Relaxed structures: SrSnSi2

In SrSnSi2 at 0.5 GPa, every Sn atom was replaced by Ga, Ge, In or Bi. Each began in the structure of SrSnSi2, and the atoms and the lattice relaxed at 0.5 GPa within its symmetry.

SrSnSi2 (P4/mmm), at 0.5 GPa, relaxed in r2SCAN (VASP):
{"group": "P4/mmm", "cell": {"a": 4.578, "c": 4.351}, "sites": [["Si", "2e", 0, 0.5, 0.5], ["Sn", "1c", 0.5, 0.5, 0], ["Sr", "1a", 0, 0, 0]]}

SrSnSi2 (P4/mmm), at 0.5 GPa, relaxed in PBE (Quantum ESPRESSO):
{"group": "P4/mmm", "cell": {"a": 4.579, "c": 4.354}, "sites": [["Si", "2e", 0, 0.5, 0.5], ["Sn", "1c", 0.5, 0.5, 0], ["Sr", "1a", 0, 0, 0]]}

SrSnSi2 (P4/mmm), at 0.5 GPa, relaxed in revPBE (GPAW):
{"group": "P4/mmm", "cell": {"a": 4.641, "c": 4.353}, "sites": [["Si", "2e", 0, 0.5, 0.5], ["Sn", "1c", 0.5, 0.5, 0], ["Sr", "1a", 0, 0, 0]]}

SrSnSi2 (P4/mmm), at 0.5 GPa, relaxed in PBE+SOC (SIESTA):
{"group": "P4/mmm", "cell": {"a": 4.605, "c": 4.371}, "sites": [["Si", "2e", 0, 0.5, 0.5], ["Sn", "1c", 0.5, 0.5, 0], ["Sr", "1a", 0, 0, 0]]}

SrGaSi2 (P4/mmm), at 0.5 GPa, relaxed in r2SCAN (VASP) (doubtful):
{"group": "P4/mmm", "cell": {"a": 4.404, "c": 4.302}, "sites": [["Ga", "1c", 0.5, 0.5, 0], ["Si", "2e", 0, 0.5, 0.5], ["Sr", "1a", 0, 0, 0]]}

SrGaSi2 (P4/mmm), at 0.5 GPa, relaxed in PBE (Quantum ESPRESSO):
{"group": "P4/mmm", "cell": {"a": 4.41, "c": 4.295}, "sites": [["Ga", "1c", 0.5, 0.5, 0], ["Si", "2e", 0, 0.5, 0.5], ["Sr", "1a", 0, 0, 0]]}

SrGaSi2 (P4/mmm), at 0.5 GPa, relaxed in revPBE (GPAW):
{"group": "P4/mmm", "cell": {"a": 4.435, "c": 4.371}, "sites": [["Ga", "1c", 0.5, 0.5, 0], ["Si", "2e", 0, 0.5, 0.5], ["Sr", "1a", 0, 0, 0]]}

SrGaSi2 (P4/mmm), at 0.5 GPa, relaxed in PBE+SOC (SIESTA):
{"group": "P4/mmm", "cell": {"a": 4.424, "c": 4.308}, "sites": [["Ga", "1c", 0.5, 0.5, 0], ["Si", "2e", 0, 0.5, 0.5], ["Sr", "1a", 0, 0, 0]]}

SrSi2Ge (P4/mmm), at 0.5 GPa, relaxed in r2SCAN (VASP):
{"group": "P4/mmm", "cell": {"a": 4.356, "c": 4.371}, "sites": [["Ge", "1c", 0.5, 0.5, 0], ["Si", "2e", 0, 0.5, 0.5], ["Sr", "1a", 0, 0, 0]]}

SrSi2Ge (P4/mmm), at 0.5 GPa, relaxed in PBE (Quantum ESPRESSO):
{"group": "P4/mmm", "cell": {"a": 4.358, "c": 4.364}, "sites": [["Ge", "1c", 0.5, 0.5, 0], ["Si", "2e", 0, 0.5, 0.5], ["Sr", "1a", 0, 0, 0]]}

SrSi2Ge (P4/mmm), at 0.5 GPa, relaxed in revPBE (GPAW):
{"group": "P4/mmm", "cell": {"a": 4.397, "c": 4.403}, "sites": [["Ge", "1c", 0.5, 0.5, 0], ["Si", "2e", 0, 0.5, 0.5], ["Sr", "1a", 0, 0, 0]]}

SrSi2Ge (P4/mmm), at 0.5 GPa, relaxed in PBE+SOC (SIESTA):
{"group": "P4/mmm", "cell": {"a": 4.376, "c": 4.38}, "sites": [["Ge", "1c", 0.5, 0.5, 0], ["Si", "2e", 0, 0.5, 0.5], ["Sr", "1a", 0, 0, 0]]}

SrInSi2 (P4/mmm), at 0.5 GPa, relaxed in r2SCAN (VASP):
{"group": "P4/mmm", "cell": {"a": 4.613, "c": 4.253}, "sites": [["In", "1c", 0.5, 0.5, 0], ["Si", "2e", 0, 0.5, 0.5], ["Sr", "1a", 0, 0, 0]]}

SrInSi2 (P4/mmm), at 0.5 GPa, relaxed in PBE (Quantum ESPRESSO):
{"group": "P4/mmm", "cell": {"a": 4.614, "c": 4.247}, "sites": [["In", "1c", 0.5, 0.5, 0], ["Si", "2e", 0, 0.5, 0.5], ["Sr", "1a", 0, 0, 0]]}

SrInSi2 (P4/mmm), at 0.5 GPa, relaxed in revPBE (GPAW):
{"group": "P4/mmm", "cell": {"a": 4.667, "c": 4.289}, "sites": [["In", "1c", 0.5, 0.5, 0], ["Si", "2e", 0, 0.5, 0.5], ["Sr", "1a", 0, 0, 0]]}

SrInSi2 (P4/mmm), at 0.5 GPa, relaxed in PBE+SOC (SIESTA):
{"group": "P4/mmm", "cell": {"a": 4.639, "c": 4.272}, "sites": [["In", "1c", 0.5, 0.5, 0], ["Si", "2e", 0, 0.5, 0.5], ["Sr", "1a", 0, 0, 0]]}

SrBiSi2 (P4/mmm), at 0.5 GPa, relaxed in r2SCAN (VASP):
{"group": "P4/mmm", "cell": {"a": 4.696, "c": 4.412}, "sites": [["Bi", "1c", 0.5, 0.5, 0], ["Si", "2e", 0, 0.5, 0.5], ["Sr", "1a", 0, 0, 0]]}

SrBiSi2 (P4/mmm), at 0.5 GPa, relaxed in PBE (Quantum ESPRESSO):
{"group": "P4/mmm", "cell": {"a": 4.722, "c": 4.368}, "sites": [["Bi", "1c", 0.5, 0.5, 0], ["Si", "2e", 0, 0.5, 0.5], ["Sr", "1a", 0, 0, 0]]}

SrBiSi2 (P4/mmm), at 0.5 GPa, relaxed in revPBE (GPAW):
{"group": "P4/mmm", "cell": {"a": 4.78, "c": 4.38}, "sites": [["Bi", "1c", 0.5, 0.5, 0], ["Si", "2e", 0, 0.5, 0.5], ["Sr", "1a", 0, 0, 0]]}

SrBiSi2 (P4/mmm), at 0.5 GPa, relaxed in PBE+SOC (SIESTA):
{"group": "P4/mmm", "cell": {"a": 4.736, "c": 4.469}, "sites": [["Bi", "1c", 0.5, 0.5, 0], ["Si", "2e", 0, 0.5, 0.5], ["Sr", "1a", 0, 0, 0]]}
